Crystal record: Sc2CuAuGa2 (Pmc21)

Sc2CuAuGa2 was modelled from ScCuGa (C2/m) by relaxing it anew from a structure of space group Pnma, then replacing 50% of the Cu by Au in an ordered pattern.

VASP relaxed the cell in r2SCAN, with PBE PAW potentials (Sc_sv, Cu, Ga_d, Au), a 500 eV cutoff, Gaussian smearing of 0.1 eV. That geometry also served for TM (VASP). A copy was also relaxed with PBEsol (Quantum ESPRESSO) and the machine-learned potential PET-MAD-S 1.6.

Computing times, on virtual CPUs of a shared Intel Xeon server
Method | k-points | One run
r2SCAN (VASP) | 5×7×4 | not given
PBEsol (Quantum ESPRESSO) | 5×7×4 | 5.8 min on 8 CPUs
LAK (VASP) | 5×7×4 | not given
TM (VASP) | 5×7×4 | not given
PET-MAD-S 1.6 | n/a | under 1 s on 1 CPU
One run is the wall time to compute the 12-atom cell from scratch, at fixed geometry with those k-points, plus any analysis of its bands, orbitals and charges, which differs between methods.

TM is Tao and Mo's meta-GGA, which comes from an expansion of the density matrix. The density of states is a broadened average over interpolated bands, and can be 20% or more from the value at the Fermi level itself.

Property | r2SCAN | PBEsol | PET-MAD-S 1.6 | TM
Formation energy (eV/atom) | −0.690 | −0.666 | −0.687 | n/a
Volume per atom (Å³) | 17.39 | 16.93 | 17.34 | n/a
Bulk modulus (GPa) | n/a | n/a | 95 | n/a
Density of states within 0.4 eV of E_F (states/eV per atom) | 0.46 | 0.56 | n/a | 0.54

It has no band gap in r2SCAN.

At 0 K, PET-MAD-S 1.6 finds no imaginary vibration in a supercell of 48 atoms.

The crystal is orthorhombic (Pmc21). Its primitive cell in fractional coordinates:
a, b, c = 6.588, 4.271, 7.418 Å; α, β, γ = 90°, 90°, 90°
Sc 0.5008 0.25 0.7166
Sc 0.4936 0.75 0.279
Sc 0.9936 0.75 0.221
Sc 0.0008 0.25 0.7834
Cu 0.7973 0.25 0.418
Cu 0.2973 0.25 0.082
Au 0.2196 0.75 0.5851
Au 0.7196 0.75 0.9149
Ga 0.7006 0.25 0.1014
Ga 0.2881 0.75 0.9263
Ga 0.7881 0.75 0.5737
Ga 0.2006 0.25 0.3986